Relaxed structures: Hg2SSe

One point defect at a time was put into strained Hg2SSe: Se vacancy; O interstitial. The perfect cell has 36 atoms. Its lattice was held, and the atoms relaxed.

Hg2SSe (P3m1), under -0.75% of biaxial strain in the (0001) plane, relaxed in PBE (Quantum ESPRESSO):
{"group": "P3m1", "cell": {"a": 4.303, "c": 7.139}, "sites": [["Hg", "1b", "1/3", "2/3", 0.9873], ["Hg", "1c", "2/3", "1/3", 0.5093], ["S", "1b", "1/3", "2/3", 0.6243], ["Se", "1c", "2/3", "1/3", 0.1291]]}

A neutral Se vacancy in Hg2SSe (P3m1), under -0.75% of biaxial strain in the (0001) plane, 36-atom cell, relaxed in PBE (Quantum ESPRESSO):
{"group": "R3m", "cell": {"a": 12.91, "c": 21.418}, "sites": [["Hg", "3a", 0, 0, 0.0788], ["Hg", "3a", 0, 0, 0.3958], ["Hg", "3a", 0, 0, 0.726], ["Hg", "9b", 0.1983, 0.3967, 0.5441], ["Hg", "9b", 0.2144, 0.1072, 0.2103], ["Hg", "9b", 0.2204, 0.4408, 0.2233], ["Hg", "18c", 0.0066, 0.339, 0.06], ["S", "9b", 0.2205, 0.1103, 0.434], ["S", "9b", 0.2209, 0.4419, 0.7572], ["S", "9b", 0.2219, 0.4439, 0.429], ["Se", "3a", 0, 0, 0.2667], ["Se", "3a", 0, 0, 0.5999], ["Se", "18c", 0.0087, 0.3359, 0.9328]]}

A neutral O interstitial in Hg2SSe (P3m1), under -0.75% of biaxial strain in the (0001) plane, 36-atom cell, relaxed in PBE (Quantum ESPRESSO):
37
Lattice="0 7.4538 7.1394 6.4552 3.7269 -7.1394 -6.4552 3.7269 -7.1394" pbc="T T T"
S 2.174 6.144 -11.584
S -2.148 6.197 -11.575
S 0.078 9.846 -11.547
Se 1.937 8.556 -8.161
Se 0.03 4.939 -8.054
Se 4.36 4.983 -8.028
Se -4.386 5.08 -8.008
Se -2.299 8.693 -8.008
Se 0.011 12.404 -7.884
Hg -2.112 6.176 -7.082
Hg 2.192 6.135 -6.974
Hg -0.138 9.857 -7.001
S 4.074 10.059 -4.804
S -2.06 6.146 -4.468
S 0.043 2.439 -4.414
S 2.201 6.178 -4.414
S -4.195 9.899 -4.407
S 0.059 9.933 -4.445
Hg -4.181 4.882 -3.748
Hg -2.026 8.615 -3.748
Hg 4.359 4.94 -3.558
Hg 2.243 8.682 -3.586
Hg -0.012 12.417 -3.638
Hg 0.133 4.88 -3.523
Hg -5.977 8.408 -3.272
Se -2.149 8.933 -1.021
Se -0.248 5.1 -0.895
Se 2.157 8.621 -0.889
Hg -2.663 6.494 -0.353
Hg 4.22 9.974 0.111
Hg -4.313 10.08 0.138
Hg -0.066 2.702 0.195
Hg 1.92 6.141 0.195
Hg 0.075 9.923 0.166
O -1.032 5.553 2.253
Hg -2.105 8.605 3.553
Hg 2.194 8.644 3.581
